Relaxed structures: W3MoSe4Te4

A uniaxial stress strained W3MoSe4Te4 along [100]. Positive strain is tensile. Indices refer to the conventional cell of the ordered crystal (Cm). The atoms and the rest of the lattice relaxed, so that the only stress is the imposed one.

W3MoSe4Te4 (Cm), relaxed in r2SCAN+D3(BJ) (VASP):
{"group": "Cm", "cell": {"a": 28.293, "b": 3.416, "c": 5.906, "beta": 102.05}, "sites": [["Mo", "2a", 0.3751, 0, 0.6913], ["Se", "2a", 0.0652, 0, 0.4125], ["Se", "2a", 0.1849, 0, 0.5322], ["Se", "2a", 0.3171, 0.5, 0.4672], ["Se", "2a", 0.4326, 0, 0.0837], ["Te", "2a", 0.0595, 0.5, 0.9114], ["Te", "2a", 0.1906, 0.5, 0.0426], ["Te", "2a", 0.3076, 0, 0.9567], ["Te", "2a", 0.4425, 0.5, 0.5931], ["W", "2a", 0.125, 0, 0.7963], ["W", "2a", 0.125, 0.5, 0.3196], ["W", "2a", 0.3748, 0.5, 0.1932]]}

W3MoSe4Te4 (Cm), relaxed in rev-vdW-DF2 (VASP):
{"group": "Cm", "cell": {"a": 28.301, "b": 3.419, "c": 5.905, "beta": 102.04}, "sites": [["Mo", "2a", 0.3751, 0, 0.6911], ["Se", "2a", 0.0644, 0, 0.4121], ["Se", "2a", 0.1857, 0, 0.5333], ["Se", "2a", 0.3164, 0.5, 0.4665], ["Se", "2a", 0.4334, 0, 0.084], ["Te", "2a", 0.0587, 0.5, 0.9109], ["Te", "2a", 0.1914, 0.5, 0.0437], ["Te", "2a", 0.3069, 0, 0.9554], ["Te", "2a", 0.4432, 0.5, 0.5937], ["W", "2a", 0.125, 0.5, 0.3198], ["W", "2a", 0.125, 0, 0.7969], ["W", "2a", 0.3749, 0.5, 0.1927]]}

W3MoSe4Te4 (Cm), -1% uniaxial strain along [100], relaxed in r2SCAN+D3(BJ) (VASP):
{"group": "Cm", "cell": {"a": 28.009, "b": 3.418, "c": 5.909, "beta": 101.93}, "sites": [["Mo", "2a", 0.1249, 0.5, 0.3082], ["Se", "2a", 0.0669, 0.5, 0.9162], ["Se", "2a", 0.1834, 0, 0.5317], ["Se", "2a", 0.3145, 0.5, 0.469], ["Se", "2a", 0.4353, 0.5, 0.5876], ["Te", "2a", 0.057, 0, 0.4071], ["Te", "2a", 0.193, 0.5, 0.0421], ["Te", "2a", 0.3089, 0, 0.9585], ["Te", "2a", 0.441, 0, 0.0883], ["W", "2a", 0.1252, 0, 0.8062], ["W", "2a", 0.3749, 0, 0.6806], ["W", "2a", 0.3749, 0.5, 0.2046]]}

W3MoSe4Te4 (Cm), -1% uniaxial strain along [100], relaxed in rev-vdW-DF2 (VASP):
{"group": "Cm", "cell": {"a": 28.018, "b": 3.421, "c": 5.909, "beta": 101.93}, "sites": [["Mo", "2a", 0.375, 0, 0.6916], ["Se", "2a", 0.0638, 0, 0.412], ["Se", "2a", 0.1863, 0, 0.5321], ["Se", "2a", 0.3158, 0.5, 0.4676], ["Se", "2a", 0.4339, 0, 0.084], ["Te", "2a", 0.0582, 0.5, 0.9112], ["Te", "2a", 0.1919, 0.5, 0.0425], ["Te", "2a", 0.3063, 0, 0.9566], ["Te", "2a", 0.4437, 0.5, 0.5936], ["W", "2a", 0.1251, 0.5, 0.3196], ["W", "2a", 0.1251, 0, 0.7959], ["W", "2a", 0.3748, 0.5, 0.1933]]}

W3MoSe4Te4 (Cm), +1% uniaxial strain along [100], relaxed in r2SCAN+D3(BJ) (VASP):
{"group": "Cm", "cell": {"a": 28.516, "b": 3.415, "c": 5.903, "beta": 101.66}, "sites": [["Mo", "2a", 0.3751, 0, 0.0595], ["Se", "2a", 0.0657, 0, 0.7189], ["Se", "2a", 0.1843, 0, 0.8349], ["Se", "2a", 0.3177, 0.5, 0.1697], ["Se", "2a", 0.4321, 0, 0.7804], ["Te", "2a", 0.0599, 0.5, 0.2088], ["Te", "2a", 0.1901, 0.5, 0.3362], ["Te", "2a", 0.3081, 0, 0.661], ["Te", "2a", 0.442, 0.5, 0.2906], ["W", "2a", 0.125, 0.5, 0.9301], ["W", "2a", 0.125, 0, 0.4528], ["W", "2a", 0.3748, 0.5, 0.5572]]}

W3MoSe4Te4 (Cm), +1% uniaxial strain along [100], relaxed in rev-vdW-DF2 (VASP):
{"group": "Cm", "cell": {"a": 28.529, "b": 3.417, "c": 5.902, "beta": 101.67}, "sites": [["Mo", "2a", 0.3751, 0, 0.06], ["Se", "2a", 0.0649, 0, 0.7175], ["Se", "2a", 0.1851, 0, 0.8351], ["Se", "2a", 0.317, 0.5, 0.1691], ["Se", "2a", 0.4329, 0, 0.7822], ["Te", "2a", 0.0591, 0.5, 0.2075], ["Te", "2a", 0.191, 0.5, 0.3365], ["Te", "2a", 0.3074, 0, 0.661], ["Te", "2a", 0.4427, 0.5, 0.2916], ["W", "2a", 0.125, 0.5, 0.9297], ["W", "2a", 0.125, 0, 0.4519], ["W", "2a", 0.3749, 0.5, 0.558]]}

W3MoSe4Te4 (Cm), +2% uniaxial strain along [100], relaxed in r2SCAN+D3(BJ) (VASP):
{"group": "Cm", "cell": {"a": 28.733, "b": 3.413, "c": 5.901, "beta": 101.24}, "sites": [["Mo", "2a", 0.3751, 0, 0.0601], ["Se", "2a", 0.0662, 0, 0.7203], ["Se", "2a", 0.1837, 0, 0.8321], ["Se", "2a", 0.3182, 0.5, 0.1723], ["Se", "2a", 0.4317, 0, 0.7791], ["Te", "2a", 0.0604, 0.5, 0.2105], ["Te", "2a", 0.1896, 0.5, 0.3335], ["Te", "2a", 0.3086, 0, 0.6637], ["Te", "2a", 0.4416, 0.5, 0.2889], ["W", "2a", 0.125, 0.5, 0.9297], ["W", "2a", 0.125, 0, 0.452], ["W", "2a", 0.3749, 0.5, 0.5578]]}

W3MoSe4Te4 (Cm), +2% uniaxial strain along [100], relaxed in rev-vdW-DF2 (VASP):
{"group": "Cm", "cell": {"a": 28.75, "b": 3.415, "c": 5.899, "beta": 101.27}, "sites": [["Mo", "2a", 0.3751, 0, 0.0606], ["Se", "2a", 0.0654, 0, 0.7187], ["Se", "2a", 0.1844, 0, 0.8323], ["Se", "2a", 0.3175, 0.5, 0.1717], ["Se", "2a", 0.4325, 0, 0.781], ["Te", "2a", 0.0596, 0.5, 0.209], ["Te", "2a", 0.1904, 0.5, 0.334], ["Te", "2a", 0.3079, 0, 0.6637], ["Te", "2a", 0.4422, 0.5, 0.29], ["W", "2a", 0.125, 0.5, 0.9293], ["W", "2a", 0.125, 0, 0.451], ["W", "2a", 0.3749, 0.5, 0.5587]]}

W3MoSe4Te4 (Cm), +2% uniaxial strain along [100], other dimensions held, relaxed in r2SCAN+D3(BJ) (VASP):
{"group": "Cm", "cell": {"a": 28.765, "b": 3.416, "c": 5.911, "beta": 101.4}, "sites": [["Mo", "2a", 0.3751, 0, 0.0606], ["Se", "2a", 0.0663, 0, 0.7191], ["Se", "2a", 0.1837, 0, 0.8322], ["Se", "2a", 0.3183, 0.5, 0.1723], ["Se", "2a", 0.4316, 0, 0.7803], ["Te", "2a", 0.0605, 0.5, 0.2093], ["Te", "2a", 0.1895, 0.5, 0.3337], ["Te", "2a", 0.3087, 0, 0.6635], ["Te", "2a", 0.4415, 0.5, 0.2902], ["W", "2a", 0.125, 0.5, 0.9291], ["W", "2a", 0.125, 0, 0.4516], ["W", "2a", 0.3749, 0.5, 0.5583]]}

W3MoSe4Te4 (Cm), +2% uniaxial strain along [100], other dimensions held, relaxed in rev-vdW-DF2 (VASP):
{"group": "Cm", "cell": {"a": 28.774, "b": 3.419, "c": 5.91, "beta": 101.39}, "sites": [["Mo", "2a", 0.3751, 0, 0.0613], ["Se", "2a", 0.0655, 0, 0.7174], ["Se", "2a", 0.1844, 0, 0.832], ["Se", "2a", 0.3176, 0.5, 0.1722], ["Se", "2a", 0.4324, 0, 0.7822], ["Te", "2a", 0.0597, 0.5, 0.2077], ["Te", "2a", 0.1903, 0.5, 0.3336], ["Te", "2a", 0.308, 0, 0.664], ["Te", "2a", 0.4421, 0.5, 0.2914], ["W", "2a", 0.1249, 0.5, 0.9284], ["W", "2a", 0.125, 0, 0.4504], ["W", "2a", 0.375, 0.5, 0.5594]]}
